Crystal record: TaNbNiAl5 (Pmm2)

The starting structure is that of TaAl3 (I4/mmm), with 1/2 of the Ta replaced by Nb and 1/6 of the Al replaced by Ni in one ordered arrangement.

How was it computed?
r2SCAN: meta-GGA DFT (our DFT code), gave the structure
HSE06: hybrid DFT (our DFT code), relaxed for itself
PBEsol: plane-wave DFT (our DFT code), relaxed for itself

Computing times, on virtual CPUs of a shared AMD EPYC server
Method | k-points | One run
r2SCAN (our DFT code) | 10×10×5 | 75 s on 1 CPU
r2SCAN (VASP) | 10×10×5 | not given
PBEsol (our DFT code) | 10×10×5 | 50 s on 1 CPU
SCAN (VASP) | 10×10×5 | not given
HSE06 (our DFT code) | 8×8×4 | 71 s on 4 CPUs
One run is the wall time to compute the 8-atom cell from scratch, at fixed geometry with those k-points, plus any analysis of its bands, orbitals and charges, which differs between methods.

The properties listed below are for a state with no moment on Ni. HSE06 tends to make a metal's bands too wide and its moments too large, so a GGA is often nearer to measurement. The density of states is a broadened average over interpolated bands, and can be 20% or more from the value at the Fermi level itself.

Where are the atoms?
data_TaNbNiAl5
_symmetry_space_group_name_H-M 'Pmm2'
_symmetry_Int_Tables_number 25
_cell_length_a 3.759
_cell_length_b 3.797
_cell_length_c 8.525
_cell_angle_alpha 90
_cell_angle_beta 90
_cell_angle_gamma 90
loop_
_atom_site_label
_atom_site_fract_x
_atom_site_fract_y
_atom_site_fract_z
Al1 0 0 0.472
Al2 0.5 0 0.2483
Al3 0.5 0.5 0.0297
Al4 0 0.5 0.7488
Al5 0.5 0 0.7477
Ni1 0 0.5 0.2582
Nb1 0 0 0.9997
Ta1 0.5 0.5 0.4955

What does the calculation predict?
Property | r2SCAN | HSE06 | PBEsol
Formation energy (eV/atom) | −0.350 | −0.362 | −0.320
Volume per atom (Å³) | 15.21 | 15.22 | 15.09
Bulk modulus (GPa) | 144 | 143 | 143
Density of states at E_F (states/eV per atom) | 0.60 | 0.48 | 0.63
Shear modulus (GPa) | 86 | n/a | 83
Debye temperature from elasticity (K) | 491 | n/a | 480

It has no band gap in r2SCAN, and the states at the Fermi level are mainly Ta d, Nb d and Ni d. It has none in HSE06 either.

What is known of its stability?
At 0 K, PBEsol finds no imaginary vibration at the zone centre.